Relaxed structures: CaAu2Ge2

In CaAu2Ge2, one Ge atom in 10 was replaced by Al, As or Sb. All runs used one cell of 25 atoms, in which the atoms and the lattice relaxed.

CaAu2Ge2 (I4/mmm), relaxed in r2SCAN (our DFT code):
{"group": "I4/mmm", "cell": {"a": 4.452, "c": 10.321}, "sites": [["Au", "4d", 0, 0.5, 0.25], ["Ca", "2a", 0, 0, 0], ["Ge", "4e", 0, 0, 0.3819]]}

CaAu2Ge2 (I4/mmm), relaxed in PBEsol (our DFT code):
{"group": "I4/mmm", "cell": {"a": 4.432, "c": 10.237}, "sites": [["Au", "4d", 0, 0.5, 0.25], ["Ca", "2a", 0, 0, 0], ["Ge", "4e", 0, 0, 0.3809]]}

CaAu2Ge2 (I4/mmm), relaxed in vdW-DF3-opt2 (Quantum ESPRESSO):
{"group": "I4/mmm", "cell": {"a": 4.481, "c": 10.246}, "sites": [["Au", "4d", 0, 0.5, 0.25], ["Ca", "2a", 0, 0, 0], ["Ge", "4e", 0, 0, 0.3808]]}

CaAu2Ge2 (I4/mmm), relaxed in r2SCAN+SOC (our DFT code):
{"group": "I4/mmm", "cell": {"a": 4.447, "c": 10.283}, "sites": [["Au", "4d", 0, 0.5, 0.25], ["Ca", "2a", 0, 0, 0], ["Ge", "4e", 0, 0, 0.3814]]}

CaAu2Ge2 (I4/mmm), relaxed in HSE06 (our DFT code):
{"group": "I4/mmm", "cell": {"a": 4.458, "c": 10.34}, "sites": [["Au", "4d", 0, 0.5, 0.25], ["Ca", "2a", 0, 0, 0], ["Ge", "4e", 0, 0, 0.3819]]}

Al substituting for Ge in CaAu2Ge2 (I4/mmm), 1 in 10, relaxed in r2SCAN (our DFT code):
{"group": "I4", "cell": {"a": 9.951, "c": 10.312}, "sites": [["Al", "2a", 0, 0, 0.0292], ["Au", "4b", 0, 0.5, 0.15], ["Au", "8c", 0.0986, 0.1999, 0.1473], ["Au", "8c", 0.099, 0.1949, 0.651], ["Ca", "2a", 0, 0, 0.3974], ["Ca", "8c", 0.1, 0.6982, 0.9006], ["Ge", "2a", 0, 0, 0.7917], ["Ge", "8c", 0.0995, 0.7003, 0.5167], ["Ge", "8c", 0.1024, 0.6997, 0.2798]]}

Al substituting for Ge in CaAu2Ge2 (I4/mmm), 1 in 10, relaxed in PBEsol (our DFT code):
{"group": "I4", "cell": {"a": 9.905, "c": 10.232}, "sites": [["Al", "2a", 0, 0, 0.0303], ["Au", "4b", 0, 0.5, 0.1497], ["Au", "8c", 0.0988, 0.1948, 0.6505], ["Au", "8c", 0.0989, 0.201, 0.1483], ["Ca", "2a", 0, 0, 0.397], ["Ca", "8c", 0.0998, 0.6986, 0.9007], ["Ge", "2a", 0, 0, 0.7912], ["Ge", "8c", 0.0992, 0.7003, 0.5173], ["Ge", "8c", 0.1028, 0.6995, 0.2787]]}

Al substituting for Ge in CaAu2Ge2 (I4/mmm), 1 in 10, relaxed in vdW-DF3-opt2 (Quantum ESPRESSO):
{"group": "I4", "cell": {"a": 10.019, "c": 10.227}, "sites": [["Al", "2a", 0, 0, 0.0312], ["Au", "4b", 0, 0.5, 0.1519], ["Au", "8c", 0.0984, 0.201, 0.1462], ["Au", "8c", 0.1, 0.194, 0.651], ["Ca", "2a", 0, 0, 0.3973], ["Ca", "8c", 0.1, 0.6985, 0.9009], ["Ge", "2a", 0, 0, 0.7924], ["Ge", "8c", 0.0974, 0.6999, 0.5175], ["Ge", "8c", 0.1034, 0.7004, 0.2783]]}

Al substituting for Ge in CaAu2Ge2 (I4/mmm), 1 in 10, relaxed in HSE06 (our DFT code):
{"group": "I4", "cell": {"a": 9.974, "c": 10.319}, "sites": [["Al", "2a", 0, 0, 0.0292], ["Au", "4b", 0, 0.5, 0.149], ["Au", "8c", 0.0985, 0.1955, 0.6507], ["Au", "8c", 0.0993, 0.2, 0.1486], ["Ca", "2a", 0, 0, 0.398], ["Ca", "8c", 0.0998, 0.6984, 0.9005], ["Ge", "2a", 0, 0, 0.7911], ["Ge", "8c", 0.1, 0.7005, 0.5166], ["Ge", "8c", 0.1019, 0.6995, 0.2795]]}

As substituting for Ge in CaAu2Ge2 (I4/mmm), 1 in 10, relaxed in r2SCAN (our DFT code):
{"group": "I4", "cell": {"a": 9.928, "c": 10.423}, "sites": [["As", "2a", 0, 0, 0.0083], ["Au", "4b", 0, 0.5, 0.1459], ["Au", "8c", 0.1001, 0.2033, 0.6448], ["Au", "8c", 0.103, 0.2031, 0.1616], ["Ca", "2a", 0, 0, 0.4007], ["Ca", "8c", 0.0987, 0.7034, 0.9], ["Ge", "2a", 0, 0, 0.7731], ["Ge", "8c", 0.0997, 0.6967, 0.2835], ["Ge", "8c", 0.1016, 0.6993, 0.5166]]}

As substituting for Ge in CaAu2Ge2 (I4/mmm), 1 in 10, relaxed in PBEsol (our DFT code):
{"group": "I4", "cell": {"a": 9.881, "c": 10.328}, "sites": [["As", "2a", 0, 0, 0.01], ["Au", "4b", 0, 0.5, 0.1479], ["Au", "8c", 0.1001, 0.2036, 0.6463], ["Au", "8c", 0.1014, 0.2005, 0.1577], ["Ca", "2a", 0, 0, 0.4018], ["Ca", "8c", 0.0991, 0.7022, 0.8994], ["Ge", "2a", 0, 0, 0.7722], ["Ge", "8c", 0.0994, 0.6978, 0.2831], ["Ge", "8c", 0.1022, 0.6991, 0.5185]]}

As substituting for Ge in CaAu2Ge2 (I4/mmm), 1 in 10, relaxed in vdW-DF3-opt2 (Quantum ESPRESSO):
{"group": "I4", "cell": {"a": 9.977, "c": 10.379}, "sites": [["As", "2a", 0, 0, 0.0068], ["Au", "4b", 0, 0.5, 0.1455], ["Au", "8c", 0.0987, 0.2047, 0.6432], ["Au", "8c", 0.101, 0.1992, 0.1628], ["Ca", "2a", 0, 0, 0.4024], ["Ca", "8c", 0.0988, 0.7033, 0.8991], ["Ge", "2a", 0, 0, 0.7695], ["Ge", "8c", 0.0998, 0.6958, 0.2837], ["Ge", "8c", 0.1054, 0.6984, 0.5187]]}

As substituting for Ge in CaAu2Ge2 (I4/mmm), 1 in 10, relaxed in HSE06 (our DFT code):
{"group": "I4", "cell": {"a": 9.938, "c": 10.435}, "sites": [["As", "2a", 0, 0, 0.0088], ["Au", "4b", 0, 0.5, 0.148], ["Au", "8c", 0.1008, 0.2033, 0.6464], ["Au", "8c", 0.1023, 0.2024, 0.1579], ["Ca", "2a", 0, 0, 0.4012], ["Ca", "8c", 0.0989, 0.7025, 0.8998], ["Ge", "2a", 0, 0, 0.7739], ["Ge", "8c", 0.0994, 0.6979, 0.284], ["Ge", "8c", 0.1005, 0.6995, 0.5169]]}

Sb substituting for Ge in CaAu2Ge2 (I4/mmm), 1 in 10, relaxed in r2SCAN (our DFT code):
{"group": "I4", "cell": {"a": 9.997, "c": 10.485}, "sites": [["Au", "4b", 0, 0.5, 0.1434], ["Au", "8c", 0.1031, 0.2033, 0.6411], ["Au", "8c", 0.1084, 0.2162, 0.1686], ["Ca", "2a", 0, 0, 0.3968], ["Ca", "8c", 0.0986, 0.7007, 0.9], ["Ge", "2a", 0, 0, 0.7659], ["Ge", "8c", 0.0967, 0.7003, 0.5149], ["Ge", "8c", 0.1008, 0.6961, 0.2829], ["Sb", "2a", 0, 0, 0.0206]]}

Sb substituting for Ge in CaAu2Ge2 (I4/mmm), 1 in 10, relaxed in PBEsol (our DFT code):
{"group": "I4", "cell": {"a": 9.951, "c": 10.387}, "sites": [["Au", "4b", 0, 0.5, 0.1461], ["Au", "8c", 0.1034, 0.2035, 0.6427], ["Au", "8c", 0.1074, 0.214, 0.1651], ["Ca", "2a", 0, 0, 0.3975], ["Ca", "8c", 0.099, 0.7003, 0.8996], ["Ge", "2a", 0, 0, 0.7647], ["Ge", "8c", 0.0965, 0.7001, 0.5164], ["Ge", "8c", 0.1003, 0.6967, 0.2823], ["Sb", "2a", 0, 0, 0.021]]}

Sb substituting for Ge in CaAu2Ge2 (I4/mmm), 1 in 10, relaxed in vdW-DF3-opt2 (Quantum ESPRESSO):
{"group": "I4", "cell": {"a": 10.03, "c": 10.461}, "sites": [["Au", "4b", 0, 0.5, 0.142], ["Au", "8c", 0.1014, 0.2044, 0.6392], ["Au", "8c", 0.1069, 0.2118, 0.1712], ["Ca", "2a", 0, 0, 0.3983], ["Ca", "8c", 0.099, 0.7006, 0.8994], ["Ge", "2a", 0, 0, 0.7633], ["Ge", "8c", 0.1008, 0.6991, 0.5162], ["Ge", "8c", 0.101, 0.6935, 0.283], ["Sb", "2a", 0, 0, 0.0186]]}

Sb substituting for Ge in CaAu2Ge2 (I4/mmm), 1 in 10, relaxed in r2SCAN+SOC (our DFT code):
{"group": "I4", "cell": {"a": 9.989, "c": 10.439}, "sites": [["Au", "4b", 0, 0.5, 0.1442], ["Au", "8c", 0.1041, 0.2031, 0.6417], ["Au", "8c", 0.1091, 0.2178, 0.1675], ["Ca", "2a", 0, 0, 0.3962], ["Ca", "8c", 0.0984, 0.7011, 0.9002], ["Ge", "2a", 0, 0, 0.7658], ["Ge", "8c", 0.095, 0.7006, 0.5152], ["Ge", "8c", 0.1004, 0.6968, 0.2822], ["Sb", "2a", 0, 0, 0.0223]]}

Sb substituting for Ge in CaAu2Ge2 (I4/mmm), 1 in 10, relaxed in HSE06 (our DFT code):
{"group": "I4", "cell": {"a": 10.008, "c": 10.493}, "sites": [["Au", "4b", 0, 0.5, 0.1465], ["Au", "8c", 0.1036, 0.2039, 0.6426], ["Au", "8c", 0.1071, 0.2138, 0.1649], ["Ca", "2a", 0, 0, 0.3981], ["Ca", "8c", 0.0993, 0.7003, 0.8995], ["Ge", "2a", 0, 0, 0.7654], ["Ge", "8c", 0.0966, 0.7001, 0.5156], ["Ge", "8c", 0.1004, 0.6971, 0.2836], ["Sb", "2a", 0, 0, 0.0187]]}
